Ga5Al3As4Sb4 (Cm)

The starting structure is that of GaSb (P6_3mc), with 3/8 of the Ga replaced by Al and 1/2 of the Sb replaced by As in one ordered arrangement.

How was it computed?
Structure relaxed by LDA in the program GPAW. Relaxed separately: the machine-learned potential SevenNet-l3i5.

Computing times, on virtual CPUs of a shared server
Method | k-points | One run
LDA (GPAW) | 6×4×6 | 7.5 min on 8 CPUs
SevenNet-l3i5 | n/a | under 1 s on 1 CPU
One run is the wall time to compute the 16-atom cell from scratch, at fixed geometry with those k-points, plus any analysis of its bands, orbitals and charges, which differs between methods.

Where are the atoms?
Monoclinic, Cm (No. 8), with a = 28.100 Å, b = 4.126 Å, c = 7.147 Å, β = 104.7°
Al 2a (0.5028, 0, 0.850), 2a (0.0045, 0, 0.326), 2a (0.2466, 0, 0.564)
Ga 2a (0.3724, 0, 0.039), 2a (0.8693, 0, 0.534), 2a (0.6252, 0, 0.290), 2a (0.7467, 0, 0.097), 2a (0.1317, 0, 0.798)
As 2a (0.7784, 0, 0.448), 2a (0.5339, 0, 0.202), 2a (0.6568, 0, 0.994), 2a (0.1558, 0, 0.483)
Sb 2a (0.2774, 0, 0.944), 2a (0.4056, 0, 0.738), 2a (0.9073, 0, 0.241), 2a (0.0359, 0, 0.703)

What does the calculation predict?
Method | Formation energy (eV/atom) | Volume per atom (Å³) | Bulk modulus (GPa)
LDA | −0.220 | 25.05 | n/a
SevenNet-l3i5 | −0.243 | 26.75 | 50

It has no band gap in LDA. mBJ in the program VASP has no result, as it failed a test of convergence.

What is known of its stability?
At 0 K, SevenNet-l3i5 finds no imaginary vibration in a supercell of 32 atoms.